Relaxed structures: Ga4Ge4Te3S

In Ga4Ge4Te3S, every Ga atom was replaced by Al or In. Each began in the structure of Ga4Ge4Te3S, and the atoms and the lattice relaxed within its symmetry.

Ga4Ge4Te3S (Pm), relaxed in r2SCAN+D3(BJ) (VASP):
{"group": "Pm", "cell": {"a": 6.879, "b": 3.988, "c": 11.792, "beta": 101.08}, "sites": [["Ga", "1a", 0.2368, 0, 0.748], ["Ga", "1a", 0.7509, 0, 0.2557], ["Ga", "1b", 0.2531, 0.5, 0.261], ["Ga", "1b", 0.7666, 0.5, 0.7475], ["Ge", "1a", 0.1755, 0, 0.5383], ["Ge", "1a", 0.8195, 0, 0.4645], ["Ge", "1b", 0.3233, 0.5, 0.4707], ["Ge", "1b", 0.6814, 0.5, 0.5383], ["S", "1b", 0.1094, 0.5, 0.8268], ["Te", "1a", 0.3787, 0, 0.1473], ["Te", "1a", 0.6205, 0, 0.8554], ["Te", "1b", 0.8846, 0.5, 0.1466]]}

Al4Ge4Te3S (Pm), relaxed in rev-vdW-DF2 (VASP):
{"group": "Pm", "cell": {"a": 6.928, "b": 4.016, "c": 11.901, "beta": 100.94}, "sites": [["Al", "1a", 0.234, 0, 0.752], ["Al", "1a", 0.7514, 0, 0.2528], ["Al", "1b", 0.2533, 0.5, 0.2591], ["Al", "1b", 0.7687, 0.5, 0.7501], ["Ge", "1a", 0.1759, 0, 0.541], ["Ge", "1a", 0.8197, 0, 0.4633], ["Ge", "1b", 0.3228, 0.5, 0.4705], ["Ge", "1b", 0.6819, 0.5, 0.5396], ["S", "1b", 0.1087, 0.5, 0.8272], ["Te", "1a", 0.3785, 0, 0.1439], ["Te", "1a", 0.6197, 0, 0.8578], ["Te", "1b", 0.8852, 0.5, 0.1426]]}

In4Ge4Te3S (Pm), relaxed in rev-vdW-DF2 (VASP):
{"group": "Pm", "cell": {"a": 7.2, "b": 4.174, "c": 12.345, "beta": 101.01}, "sites": [["Ge", "1a", 0.176, 0, 0.5362], ["Ge", "1a", 0.8221, 0, 0.4679], ["Ge", "1b", 0.324, 0.5, 0.4732], ["Ge", "1b", 0.6797, 0.5, 0.5345], ["In", "1a", 0.2412, 0, 0.7555], ["In", "1a", 0.7494, 0, 0.2498], ["In", "1b", 0.2523, 0.5, 0.2549], ["In", "1b", 0.7627, 0.5, 0.7526], ["S", "1b", 0.1139, 0.5, 0.8434], ["Te", "1a", 0.3732, 0, 0.1297], ["Te", "1a", 0.6249, 0, 0.873], ["Te", "1b", 0.8804, 0.5, 0.1294]]}

Al4Ge4Te3S (Pm), held on the lattice of Ga4Ge4Te3S, relaxed in r2SCAN+D3(BJ) (VASP):
{"group": "Pm", "cell": {"a": 6.879, "b": 3.988, "c": 11.791, "beta": 101.08}, "sites": [["Al", "1a", 0.2345, 0, 0.7514], ["Al", "1a", 0.7506, 0, 0.2536], ["Al", "1b", 0.253, 0.5, 0.2593], ["Al", "1b", 0.7695, 0.5, 0.7498], ["Ge", "1a", 0.1761, 0, 0.5405], ["Ge", "1a", 0.8196, 0, 0.464], ["Ge", "1b", 0.3229, 0.5, 0.4707], ["Ge", "1b", 0.6818, 0.5, 0.5395], ["S", "1b", 0.1095, 0.5, 0.8254], ["Te", "1a", 0.3781, 0, 0.1453], ["Te", "1a", 0.6199, 0, 0.8558], ["Te", "1b", 0.8845, 0.5, 0.1447]]}

Al4Ge4Te3S (Pm), held on the lattice of Ga4Ge4Te3S, relaxed in rev-vdW-DF2 (VASP):
{"group": "Pm", "cell": {"a": 6.952, "b": 4.035, "c": 11.765, "beta": 101.1}, "sites": [["Al", "1a", 0.2341, 0, 0.7544], ["Al", "1a", 0.7504, 0, 0.2504], ["Al", "1b", 0.2526, 0.5, 0.2575], ["Al", "1b", 0.7705, 0.5, 0.7521], ["Ge", "1a", 0.1756, 0, 0.5411], ["Ge", "1a", 0.8195, 0, 0.463], ["Ge", "1b", 0.3231, 0.5, 0.4712], ["Ge", "1b", 0.6823, 0.5, 0.5395], ["S", "1b", 0.1098, 0.5, 0.8299], ["Te", "1a", 0.3769, 0, 0.1416], ["Te", "1a", 0.6204, 0, 0.8591], ["Te", "1b", 0.8846, 0.5, 0.1402]]}
